Relaxed structures: LiRhAl2

One point defect at a time was put into LiRhAl2: Al vacancy; Rh vacancy; Al-on-Rh antisite. The perfect cell has 32 atoms. Its lattice was held, and the atoms relaxed.

LiRhAl2 (Fm-3m), relaxed in r2SCAN (VASP):
{"group": "Fm-3m", "cell": {"a": 5.991}, "sites": [["Al", "8c", 0.25, 0.25, 0.25], ["Li", "4a", 0, 0, 0], ["Rh", "4b", 0, 0, 0.5]]}

A neutral Al vacancy in LiRhAl2 (Fm-3m), 32-atom cell, relaxed in r2SCAN (VASP):
{"group": "F-43m", "cell": {"a": 11.982}, "sites": [["Al", "4b", 0, 0, 0.5], ["Al", "4c", 0.25, 0.25, 0.25], ["Al", "4d", 0.25, 0.25, 0.75], ["Al", "24f", 0, 0, 0.2542], ["Al", "24g", 0.0029, 0.25, 0.25], ["Li", "16e", 0.1134, 0.1134, 0.1134], ["Li", "16e", 0.1263, 0.1263, 0.6263], ["Rh", "16e", 0.1252, 0.1252, 0.3748], ["Rh", "16e", 0.1279, 0.1279, 0.8721]]}

A neutral Al vacancy in LiRhAl2 (Fm-3m), 32-atom cell, relaxed in PBEsol (VASP):
{"group": "F-43m", "cell": {"a": 11.964}, "sites": [["Al", "4b", 0, 0, 0.5], ["Al", "4c", 0.25, 0.25, 0.25], ["Al", "4d", 0.25, 0.25, 0.75], ["Al", "24f", 0, 0, 0.2536], ["Al", "24g", 0.0032, 0.25, 0.25], ["Li", "16e", 0.1116, 0.3884, 0.3884], ["Li", "16e", 0.1258, 0.1258, 0.6258], ["Rh", "16e", 0.125, 0.125, 0.375], ["Rh", "16e", 0.1282, 0.1282, 0.8718]]}

A neutral Rh vacancy in LiRhAl2 (Fm-3m), 32-atom cell, relaxed in r2SCAN (VASP):
{"group": "Fm-3m", "cell": {"a": 11.982}, "sites": [["Al", "32f", 0.1254, 0.1254, 0.1254], ["Al", "32f", 0.1277, 0.1277, 0.3723], ["Li", "8c", 0.25, 0.25, 0.25], ["Li", "24e", 0, 0, 0.2476], ["Rh", "4a", 0, 0, 0], ["Rh", "24d", 0, 0.25, 0.25]]}

A neutral Rh vacancy in LiRhAl2 (Fm-3m), 32-atom cell, relaxed in PBEsol (VASP):
{"group": "Fm-3m", "cell": {"a": 11.964}, "sites": [["Al", "32f", 0.1254, 0.1254, 0.1254], ["Al", "32f", 0.127, 0.127, 0.373], ["Li", "8c", 0.25, 0.25, 0.25], ["Li", "24e", 0, 0, 0.2472], ["Rh", "4a", 0, 0, 0], ["Rh", "24d", 0, 0.25, 0.25]]}

A neutral Al-on-Rh antisite in LiRhAl2 (Fm-3m), 32-atom cell, relaxed in r2SCAN (VASP):
{"group": "Fm-3m", "cell": {"a": 11.982}, "sites": [["Al", "4b", 0, 0, 0.5], ["Al", "32f", 0.1246, 0.1246, 0.1246], ["Al", "32f", 0.1295, 0.1295, 0.3705], ["Li", "8c", 0.25, 0.25, 0.25], ["Li", "24e", 0, 0, 0.2522], ["Rh", "4a", 0, 0, 0], ["Rh", "24d", 0, 0.25, 0.25]]}

A neutral Al-on-Rh antisite in LiRhAl2 (Fm-3m), 32-atom cell, relaxed in PBEsol (VASP):
{"group": "Fm-3m", "cell": {"a": 11.964}, "sites": [["Al", "4b", 0, 0, 0.5], ["Al", "32f", 0.1246, 0.1246, 0.1246], ["Al", "32f", 0.1296, 0.1296, 0.3704], ["Li", "8c", 0.25, 0.25, 0.25], ["Li", "24e", 0, 0, 0.2514], ["Rh", "4a", 0, 0, 0], ["Rh", "24d", 0, 0.25, 0.25]]}
